Relaxed structures: MgCd2Zn3S6

In MgCd2Zn3S6, one Zn atom in 9 (site 1 of 3) was replaced by Li or Hg. All runs used one cell of 36 atoms, in which the atoms and the lattice relaxed.

MgCd2Zn3S6 (Cm), relaxed in r2SCAN:
{"group": "Cm", "cell": {"a": 14.606, "b": 3.942, "c": 9.482, "beta": 105.37}, "sites": [["Cd", "2a", 0.1147, 0.5, 0.7225], ["Cd", "2a", 0.3847, 0.5, 0.7785], ["Mg", "2a", 0.443, 0.5, 0.3798], ["S", "2a", 0.0998, 0, 0.553], ["S", "2a", 0.1518, 0, 0.1812], ["S", "2a", 0.2646, 0.5, 0.9273], ["S", "2a", 0.3131, 0.5, 0.5018], ["S", "2a", 0.4304, 0, 0.2262], ["S", "2a", 0.4915, 0, 0.8636], ["Zn", "2a", 0.0581, 0.5, 0.1161], ["Zn", "2a", 0.2213, 0, 0.4345], ["Zn", "2a", 0.2771, 0, 0.0654]]}

MgCd2Zn3S6 (Cm), relaxed in PBEsol:
{"group": "Cm", "cell": {"a": 14.525, "b": 3.916, "c": 9.413, "beta": 105.43}, "sites": [["Cd", "2a", 0.1145, 0.5, 0.7225], ["Cd", "2a", 0.3846, 0.5, 0.7791], ["Mg", "2a", 0.4429, 0.5, 0.3803], ["S", "2a", 0.1005, 0, 0.5542], ["S", "2a", 0.1519, 0, 0.1811], ["S", "2a", 0.2644, 0.5, 0.9267], ["S", "2a", 0.3127, 0.5, 0.5029], ["S", "2a", 0.4304, 0, 0.2247], ["S", "2a", 0.4913, 0, 0.8629], ["Zn", "2a", 0.0584, 0.5, 0.1157], ["Zn", "2a", 0.2215, 0, 0.435], ["Zn", "2a", 0.2769, 0, 0.0648]]}

MgCd2Zn3S6 (Cm), relaxed in r2SCAN+D3(BJ):
{"group": "Cm", "cell": {"a": 14.531, "b": 3.92, "c": 9.439, "beta": 105.4}, "sites": [["Cd", "2a", 0.1145, 0.5, 0.7226], ["Cd", "2a", 0.3843, 0.5, 0.7781], ["Mg", "2a", 0.4431, 0.5, 0.3799], ["S", "2a", 0.1, 0, 0.5528], ["S", "2a", 0.1517, 0, 0.1812], ["S", "2a", 0.2646, 0.5, 0.9275], ["S", "2a", 0.3133, 0.5, 0.5015], ["S", "2a", 0.4304, 0, 0.2263], ["S", "2a", 0.4914, 0, 0.8638], ["Zn", "2a", 0.0581, 0.5, 0.1163], ["Zn", "2a", 0.2214, 0, 0.4344], ["Zn", "2a", 0.2771, 0, 0.0655]]}

Li substituting for Zn (site 1 of 3) in MgCd2Zn3S6 (Cm), 1 in 9, relaxed in r2SCAN:
36
Lattice="-7.3091 5.9099 0.0012 7.3091 5.9099 -0.0012 2.5252 0 -9.1573" pbc="T T T"
Zn 6.409 3.915 -8.549
Zn -0.906 5.91 -8.528
Zn 6.409 7.904 -8.549
Zn 3.1 1.981 -8.081
Li 3.076 5.91 -8.054
Zn 3.1 9.839 -8.081
S 4.34 3.866 -7.487
S -3.037 5.91 -7.494
S 4.34 7.954 -7.487
S 0.947 1.973 -7.092
S 0.864 5.91 -7.071
S 0.947 9.847 -7.092
Mg 0.708 3.961 -5.694
Mg 8.03 5.91 -5.693
Mg 0.708 7.859 -5.694
Zn 4.663 3.921 -5.202
Zn -2.637 5.91 -5.178
Zn 4.663 7.899 -5.202
S 5.826 5.91 -4.564
S -1.482 3.941 -4.535
S -1.482 7.879 -4.535
S 2.588 3.938 -4.108
S -4.728 5.91 -4.098
S 2.588 7.882 -4.108
Cd 2.375 1.976 -2.551
Cd 2.359 5.91 -2.557
Cd 2.375 9.843 -2.551
Cd -1.106 3.972 -2.019
Cd 6.161 5.91 -2.036
Cd -1.106 7.848 -2.019
S 0.241 5.91 -1.266
S 0.22 1.964 -1.245
S 0.22 9.855 -1.245
S -3.252 3.952 -0.685
S 4.045 5.91 -0.666
S -3.252 7.868 -0.685

Li substituting for Zn (site 1 of 3) in MgCd2Zn3S6 (Cm), 1 in 9, relaxed in PBEsol:
36
Lattice="-7.2666 5.8695 0.0041 7.2666 5.8695 -0.0041 2.5142 0 -9.0859" pbc="T T T"
Zn 6.377 3.887 -8.489
Zn -0.904 5.87 -8.467
Zn 6.377 7.852 -8.489
Zn 3.092 1.967 -8.022
Li 3.074 5.87 -7.985
Zn 3.092 9.772 -8.022
S 4.32 3.842 -7.432
S -3.015 5.87 -7.434
S 4.32 7.897 -7.432
S 0.951 1.961 -7.051
S 0.951 9.778 -7.051
S 0.872 5.87 -7.038
Mg 0.7 3.936 -5.647
Mg 7.98 5.87 -5.647
Mg 0.7 7.803 -5.647
Zn 4.639 3.893 -5.158
Zn 4.639 7.846 -5.158
Zn -2.62 5.87 -5.13
S -1.48 3.915 -4.487
S 5.782 5.87 -4.52
S -1.48 7.824 -4.487
S 2.579 3.912 -4.068
S -4.694 5.87 -4.054
S 2.579 7.827 -4.068
Cd 2.357 1.964 -2.532
Cd 2.341 5.87 -2.538
Cd 2.357 9.775 -2.532
Cd -1.099 3.948 -1.996
Cd 6.124 5.87 -2.017
Cd -1.099 7.791 -1.996
S 0.218 1.952 -1.242
S 0.243 5.87 -1.249
S 0.218 9.787 -1.242
S -3.234 3.926 -0.685
S 4.019 5.87 -0.667
S -3.234 7.813 -0.685

Li substituting for Zn (site 1 of 3) in MgCd2Zn3S6 (Cm), 1 in 9, relaxed in r2SCAN+D3(BJ):
36
Lattice="-7.2693 5.8725 0.0039 7.2693 5.8725 -0.0039 2.5148 0 -9.1145" pbc="T T T"
Zn 6.374 3.893 -8.51
Zn -0.899 5.873 -8.487
Zn 6.374 7.853 -8.51
Zn 3.085 1.97 -8.041
Li 3.064 5.873 -8.008
Zn 3.085 9.775 -8.041
S 4.314 3.851 -7.455
S -3.018 5.873 -7.458
S 4.314 7.894 -7.455
S 0.944 1.96 -7.059
S 0.944 9.785 -7.059
S 0.871 5.873 -7.043
Mg 0.708 3.937 -5.668
Mg 7.989 5.873 -5.668
Mg 0.708 7.808 -5.668
Zn 4.641 3.898 -5.181
Zn -2.617 5.873 -5.154
Zn 4.641 7.847 -5.181
S -1.468 3.916 -4.513
S 5.799 5.873 -4.546
S -1.468 7.829 -4.513
S 2.576 3.914 -4.091
S -4.698 5.873 -4.08
S 2.576 7.831 -4.091
Cd 2.36 1.964 -2.54
Cd 2.342 5.873 -2.543
Cd 2.36 9.781 -2.54
Cd -1.102 3.949 -2.01
Cd 6.125 5.873 -2.033
Cd -1.102 7.796 -2.01
S 0.219 1.952 -1.237
S 0.243 5.873 -1.243
S 0.219 9.794 -1.237
S -3.236 3.926 -0.68
S 4.023 5.873 -0.664
S -3.236 7.819 -0.68

Hg substituting for Zn (site 1 of 3) in MgCd2Zn3S6 (Cm), 1 in 9, relaxed in r2SCAN:
36
Lattice="-7.3499 5.9478 -0.0081 7.3499 5.9478 0.0081 2.5276 0 -9.1685" pbc="T T T"
Zn 6.481 3.941 -8.577
Zn -0.968 5.948 -8.586
Zn 6.481 7.954 -8.577
Zn 3.088 1.952 -8.103
Hg 3.089 5.948 -8.078
Zn 3.088 9.944 -8.103
S 4.395 3.825 -7.473
S -3.07 5.948 -7.503
S 4.395 8.07 -7.473
S 0.947 1.986 -7.092
S 0.947 9.909 -7.092
S 0.758 5.948 -7.015
Mg 0.701 3.944 -5.657
Mg 8.075 5.948 -5.683
Mg 0.701 7.952 -5.657
Zn 4.693 3.946 -5.159
Zn -2.676 5.948 -5.179
Zn 4.693 7.949 -5.159
S -1.505 3.968 -4.555
S 5.854 5.948 -4.564
S -1.505 7.927 -4.555
S 2.602 3.955 -4.113
S -4.766 5.948 -4.103
S 2.602 7.941 -4.113
Cd 2.442 5.948 -2.582
Cd 2.384 1.985 -2.547
Cd 2.384 9.91 -2.547
Cd -1.143 3.944 -2.038
Cd 6.215 5.948 -2.018
Cd -1.143 7.951 -2.038
S 0.215 5.948 -1.43
S 0.219 1.979 -1.25
S 0.219 9.917 -1.25
S -3.272 3.978 -0.687
S 4.07 5.948 -0.654
S -3.272 7.918 -0.687

Hg substituting for Zn (site 1 of 3) in MgCd2Zn3S6 (Cm), 1 in 9, relaxed in PBEsol:
36
Lattice="-7.3071 5.9076 -0.0068 7.3071 5.9076 0.0068 2.5145 0 -9.099" pbc="T T T"
Zn 6.443 3.916 -8.518
Zn -0.962 5.908 -8.527
Zn 6.443 7.899 -8.518
Zn 3.076 1.94 -8.047
Hg 3.073 5.908 -8.018
Zn 3.076 9.875 -8.047
S 4.37 3.805 -7.417
S -3.048 5.908 -7.447
S 4.37 8.011 -7.417
S 0.947 1.972 -7.053
S 0.947 9.843 -7.053
S 0.761 5.908 -6.975
Mg 0.699 3.916 -5.609
Mg 8.027 5.908 -5.637
Mg 0.699 7.899 -5.609
Zn 4.67 3.922 -5.115
Zn -2.657 5.908 -5.136
Zn 4.67 7.893 -5.115
S -1.503 3.943 -4.512
S 5.814 5.908 -4.519
S -1.503 7.872 -4.512
S 2.595 3.928 -4.07
S -4.729 5.908 -4.062
S 2.595 7.887 -4.07
Cd 2.422 5.908 -2.56
Cd 2.367 1.971 -2.527
Cd 2.367 9.844 -2.527
Cd -1.138 3.919 -2.018
Cd 6.177 5.908 -1.998
Cd -1.138 7.896 -2.018
S 0.212 5.908 -1.418
S 0.217 1.966 -1.248
S 0.217 9.849 -1.248
S -3.256 3.95 -0.687
S 4.044 5.908 -0.656
S -3.256 7.865 -0.687

Hg substituting for Zn (site 1 of 3) in MgCd2Zn3S6 (Cm), 1 in 9, relaxed in r2SCAN+D3(BJ):
36
Lattice="-7.3129 5.9139 -0.0059 7.3129 5.9139 0.0059 2.5176 0 -9.1241" pbc="T T T"
Zn 6.451 3.919 -8.536
Zn -0.965 5.914 -8.544
Zn 6.451 7.909 -8.536
Zn 3.073 1.941 -8.062
Zn 3.073 9.887 -8.062
Hg 3.071 5.914 -8.033
S -3.054 5.914 -7.465
S 4.376 3.803 -7.438
S 4.376 8.025 -7.438
S 0.945 1.975 -7.057
S 0.945 9.852 -7.057
S 0.753 5.914 -6.979
Mg 8.037 5.914 -5.657
Mg 0.7 3.921 -5.628
Mg 0.7 7.907 -5.628
Zn -2.658 5.914 -5.153
Zn 4.675 3.925 -5.136
Zn 4.675 7.903 -5.136
S -1.494 3.946 -4.533
S 5.829 5.914 -4.546
S -1.494 7.882 -4.533
S 2.592 3.933 -4.096
S -4.739 5.914 -4.084
S 2.592 7.895 -4.096
Cd 2.431 5.914 -2.569
Cd 2.371 1.975 -2.536
Cd 2.371 9.853 -2.536
Cd -1.139 3.922 -2.029
Cd 6.181 5.914 -2.014
Cd -1.139 7.906 -2.029
S 0.216 5.914 -1.421
S 0.218 1.967 -1.243
S 0.218 9.86 -1.243
S -3.257 3.956 -0.682
S 4.05 5.914 -0.65
S -3.257 7.872 -0.682
